Relaxed structures: CrMoCN

Hydrostatic pressure was applied to CrMoCN. The atoms and the lattice relaxed at each pressure.

CrMoCN (P-6m2), at 2 GPa, relaxed in PBEsol:
{"group": "P-6m2", "cell": {"a": 2.762, "c": 10.822}, "sites": [["C", "2g", 0, 0, 0.3845], ["Cr", "1c", "1/3", "2/3", 0], ["Cr", "1d", "1/3", "2/3", 0.5], ["Mo", "2h", "1/3", "2/3", 0.2506], ["N", "2i", "2/3", "1/3", 0.1135]]}

CrMoCN (P-6m2), at 4 GPa, relaxed in PBEsol:
{"group": "P-6m2", "cell": {"a": 2.756, "c": 10.808}, "sites": [["C", "2g", 0, 0, 0.3846], ["Cr", "1c", "1/3", "2/3", 0], ["Cr", "1d", "1/3", "2/3", 0.5], ["Mo", "2h", "1/3", "2/3", 0.2506], ["N", "2i", "2/3", "1/3", 0.1134]]}

CrMoCN (P-6m2), at 8 GPa, relaxed in PBEsol:
{"group": "P-6m2", "cell": {"a": 2.745, "c": 10.781}, "sites": [["C", "2g", 0, 0, 0.3847], ["Cr", "1c", "1/3", "2/3", 0], ["Cr", "1d", "1/3", "2/3", 0.5], ["Mo", "2h", "1/3", "2/3", 0.2506], ["N", "2i", "2/3", "1/3", 0.1133]]}
